Relaxed structures: Sn

In pure Sn, one Sn atom in 32 was replaced by C or Pb. All runs used one cell of 32 atoms, in which the atoms and the lattice relaxed.

C substituting for Sn in Sn (Fd-3m), 1 in 32, relaxed in r2SCAN:
{"group": "I-43m", "cell": {"a": 12.935}, "sites": [["C", "2a", 0, 0, 0], ["Sn", "6b", 0, 0, 0.5], ["Sn", "8c", 0.1025, 0.1025, 0.8975], ["Sn", "24g", 0.0009, 0.2423, 0.2423], ["Sn", "24g", 0.124, 0.3709, 0.6291]]}

C substituting for Sn in Sn (Fd-3m), 1 in 32, relaxed in PBEsol:
{"group": "I-43m", "cell": {"a": 12.882}, "sites": [["C", "2a", 0, 0, 0], ["Sn", "6b", 0, 0, 0.5], ["Sn", "8c", 0.102, 0.102, 0.898], ["Sn", "24g", 0.0007, 0.242, 0.242], ["Sn", "24g", 0.1237, 0.3707, 0.6293]]}

C substituting for Sn in Sn (Fd-3m), 1 in 32, relaxed in HISS:
{"group": "I-43m", "cell": {"a": 12.818}, "sites": [["C", "2a", 0, 0, 0], ["Sn", "6b", 0, 0, 0.5], ["Sn", "8c", 0.1024, 0.1024, 0.8976], ["Sn", "24g", 0.0009, 0.2424, 0.2424], ["Sn", "24g", 0.124, 0.371, 0.629]]}

C substituting for Sn in Sn (Fd-3m), 1 in 32, relaxed in HSE06:
{"group": "I-43m", "cell": {"a": 12.908}, "sites": [["C", "2a", 0, 0, 0], ["Sn", "6b", 0, 0, 0.5], ["Sn", "8c", 0.1023, 0.1023, 0.8977], ["Sn", "24g", 0.001, 0.2423, 0.2423], ["Sn", "24g", 0.1239, 0.3709, 0.6291]]}

Pb substituting for Sn in Sn (Fd-3m), 1 in 32, relaxed in r2SCAN:
{"group": "I-43m", "cell": {"a": 13.158}, "sites": [["Pb", "2a", 0, 0, 0], ["Sn", "6b", 0, 0, 0.5], ["Sn", "8c", 0.1273, 0.1273, 0.8727], ["Sn", "24g", 0, 0.2507, 0.2507], ["Sn", "24g", 0.1246, 0.1246, 0.375]]}

Pb substituting for Sn in Sn (Fd-3m), 1 in 32, relaxed in PBEsol:
{"group": "I-43m", "cell": {"a": 13.107}, "sites": [["Pb", "2a", 0, 0, 0], ["Sn", "6b", 0, 0, 0.5], ["Sn", "8c", 0.1273, 0.1273, 0.8727], ["Sn", "24g", 0, 0.2507, 0.2507], ["Sn", "24g", 0.1246, 0.1246, 0.3749]]}

Pb substituting for Sn in Sn (Fd-3m), 1 in 32, relaxed in HISS:
{"group": "I-43m", "cell": {"a": 13.043}, "sites": [["Pb", "2a", 0, 0, 0], ["Sn", "6b", 0, 0, 0.5], ["Sn", "8c", 0.1271, 0.1271, 0.8729], ["Sn", "24g", 0, 0.2506, 0.2506], ["Sn", "24g", 0.1247, 0.1247, 0.375]]}

Pb substituting for Sn in Sn (Fd-3m), 1 in 32, relaxed in HSE06:
{"group": "I-43m", "cell": {"a": 13.136}, "sites": [["Pb", "2a", 0, 0, 0], ["Sn", "6b", 0, 0, 0.5], ["Sn", "8c", 0.1272, 0.1272, 0.8728], ["Sn", "24g", 0, 0.2506, 0.2506], ["Sn", "24g", 0.1247, 0.1247, 0.375]]}
